Monoclinic Sc5InAlN7 from first principles

The starting structure is that of ScN (Fm-3m), with 1/7 of the Sc replaced by Al and 1/7 of the Sc replaced by In in one ordered arrangement.

r2SCAN: meta-GGA DFT (VASP), gave the structure
PBEsol: plane-wave DFT (VASP), relaxed for itself
PET-OMat-S: machine-learned potential, relaxed for itself

Computing times, on virtual CPUs of a shared server
Method | k-points | One run
r2SCAN (VASP) | 8×8×4 | not given
r2SCAN (GPAW) | 8×8×4 | 58 min on 8 CPUs
PBEsol (VASP) | 8×8×4 | not given
revTPSS (VASP) | 8×8×4 | not given
PET-OMat-S | n/a | under 1 s on 1 CPU
One run is the wall time to compute the 14-atom cell from scratch, at fixed geometry with those k-points, plus any analysis of its bands, orbitals and charges, which differs between methods.

The crystal is monoclinic (Cm). Its primitive cell in POSCAR format:
Sc5InAlN7
1.0
-3.1705 0 0
1.5852 6.8992 -0.0038
0 -2.9711 -7.1789
N Al Sc In
7 1 5 1
Direct
0.8591 0.7182 0.0667
0.2864 0.5727 0.3603
0.7176 0.4353 0.639
0.1392 0.2784 0.9396
0.567 0.134 0.2019
0.997 0.994 0.4896
0.4324 0.8647 0.8055
0.9996 0.9992 0.0029
0.4284 0.8568 0.2809
0.8592 0.7183 0.5745
0.2889 0.5779 0.8584
0.7115 0.4229 0.1404
0.1422 0.2843 0.4238
0.5716 0.1432 0.7166

At 0 K, PET-OMat-S finds no imaginary vibration in a supercell of 56 atoms.

Property | Method and value
Band gap (eV) | r2SCAN gives 1.17, PBEsol gives 0.71
Formation energy (eV/atom) | r2SCAN gives −1.716, PBEsol gives −1.603, PET-OMat-S gives −1.488
Volume per atom (Å³) | r2SCAN gives 11.22, PBEsol gives 11.02, PET-OMat-S gives 11.34
Bulk modulus (GPa) | PET-OMat-S gives 190
Harmonic-mean electron mass (m_e) | r2SCAN gives 0.427
Harmonic-mean hole mass (m_e) | r2SCAN gives 0.62, PBEsol gives 0.57

In r2SCAN the gap is indirect; the valence edge is mainly N p; the conduction edge is mainly Sc d.